Relaxed structures: PbSnTe2

One point defect at a time was put into PbSnTe2: Sn-on-Te antisite; Sn-on-Pb antisite; Te-on-Pb antisite. The perfect cell has 28 atoms. Its lattice was held, and the atoms relaxed.

A neutral Sn-on-Te antisite in PbSnTe2 (R-3m), 28-atom cell, spin-polarized, relaxed in PBEsol (VASP):
{"group": "R3", "cell": {"a": 11.908, "c": 22.085}, "sites": [["Pb", "3a", 0, 0, 0.001], ["Pb", "9b", 0.042, 0.2231, 0.6666], ["Pb", "9b", 0.144, 0.7165, 0.0009], ["Sn", "3a", 0, 0, 0.4981], ["Sn", "3a", 0, 0, 0.755], ["Sn", "9b", 0.0494, 0.2381, 0.1658], ["Sn", "9b", 0.1504, 0.7098, 0.4994], ["Te", "3a", 0, 0, 0.2477], ["Te", "9b", 0.0463, 0.2363, 0.9146], ["Te", "9b", 0.0478, 0.2383, 0.4186], ["Te", "9b", 0.1412, 0.7127, 0.2463], ["Te", "9b", 0.1432, 0.7148, 0.7537]]}

A neutral Sn-on-Pb antisite in PbSnTe2 (R-3m), 28-atom cell, relaxed in PBEsol (VASP):
{"group": "R-3", "cell": {"a": 11.908, "c": 22.085}, "sites": [["Pb", "18f", 0.0486, 0.2386, 0.6669], ["Sn", "3a", 0, 0, 0], ["Sn", "3b", 0, 0, 0.5], ["Sn", "18f", 0.0458, 0.2384, 0.1671], ["Te", "6c", 0, 0, 0.2472], ["Te", "18f", 0.0456, 0.2334, 0.915], ["Te", "18f", 0.0481, 0.2385, 0.4193]]}

A neutral Te-on-Pb antisite in PbSnTe2 (R-3m), 28-atom cell, spin-polarized, relaxed in PBEsol (VASP):
{"group": "R-3", "cell": {"a": 11.908, "c": 22.085}, "sites": [["Pb", "18f", 0.0511, 0.2376, 0.6676], ["Sn", "3b", 0, 0, 0.5], ["Sn", "18f", 0.0389, 0.2404, 0.1682], ["Te", "3a", 0, 0, 0], ["Te", "6c", 0, 0, 0.2455], ["Te", "18f", 0.0433, 0.2283, 0.9142], ["Te", "18f", 0.0502, 0.2388, 0.4187]]}
